Relaxed structures: Sc5InN6

Biaxial strain was applied to Sc5InN6 in the (100) plane. Positive strain is tensile. The atoms and the rest of the lattice relaxed, so that the only stress is the imposed one.

Sc5InN6 (Cmmm), -0.75% biaxial strain in the (100) plane, relaxed in PBE (VASP):
{"group": "Cmmm", "cell": {"a": 4.574, "b": 13.57, "c": 4.517}, "sites": [["In", "2a", 0, 0, 0], ["N", "2b", 0, 0.5, 0], ["N", "2d", 0, 0, 0.5], ["N", "4i", 0, 0.1723, 0], ["N", "4j", 0, 0.3346, 0.5], ["Sc", "2c", 0, 0.5, 0.5], ["Sc", "4i", 0, 0.333, 0], ["Sc", "4j", 0, 0.1669, 0.5]]}

Sc5InN6 (Cmmm), +0.75% biaxial strain in the (100) plane, relaxed in PBE (VASP):
{"group": "Cmmm", "cell": {"a": 4.53, "b": 13.776, "c": 4.585}, "sites": [["In", "2a", 0, 0, 0], ["N", "2b", 0, 0.5, 0], ["N", "2d", 0, 0, 0.5], ["N", "4i", 0, 0.1726, 0], ["N", "4j", 0, 0.3347, 0.5], ["Sc", "2c", 0, 0.5, 0.5], ["Sc", "4i", 0, 0.3327, 0], ["Sc", "4j", 0, 0.1669, 0.5]]}

Sc5InN6 (Cmmm), +1.5% biaxial strain in the (100) plane, relaxed in PBE (VASP):
{"group": "Cmmm", "cell": {"a": 4.509, "b": 13.878, "c": 4.619}, "sites": [["In", "2a", 0, 0, 0], ["N", "2b", 0, 0.5, 0], ["N", "2d", 0, 0, 0.5], ["N", "4i", 0, 0.1728, 0], ["N", "4j", 0, 0.3347, 0.5], ["Sc", "2c", 0, 0.5, 0.5], ["Sc", "4i", 0, 0.3325, 0], ["Sc", "4j", 0, 0.1669, 0.5]]}

Sc5InN6 (Cmmm), +1.5% biaxial strain in the (100) plane, other dimensions held, relaxed in PBE (VASP):
{"group": "Cmmm", "cell": {"a": 4.551, "b": 13.878, "c": 4.619}, "sites": [["In", "2a", 0, 0, 0], ["N", "2b", 0, 0.5, 0], ["N", "2d", 0, 0, 0.5], ["N", "4i", 0, 0.1728, 0], ["N", "4j", 0, 0.3347, 0.5], ["Sc", "2c", 0, 0.5, 0.5], ["Sc", "4i", 0, 0.3325, 0], ["Sc", "4j", 0, 0.1669, 0.5]]}
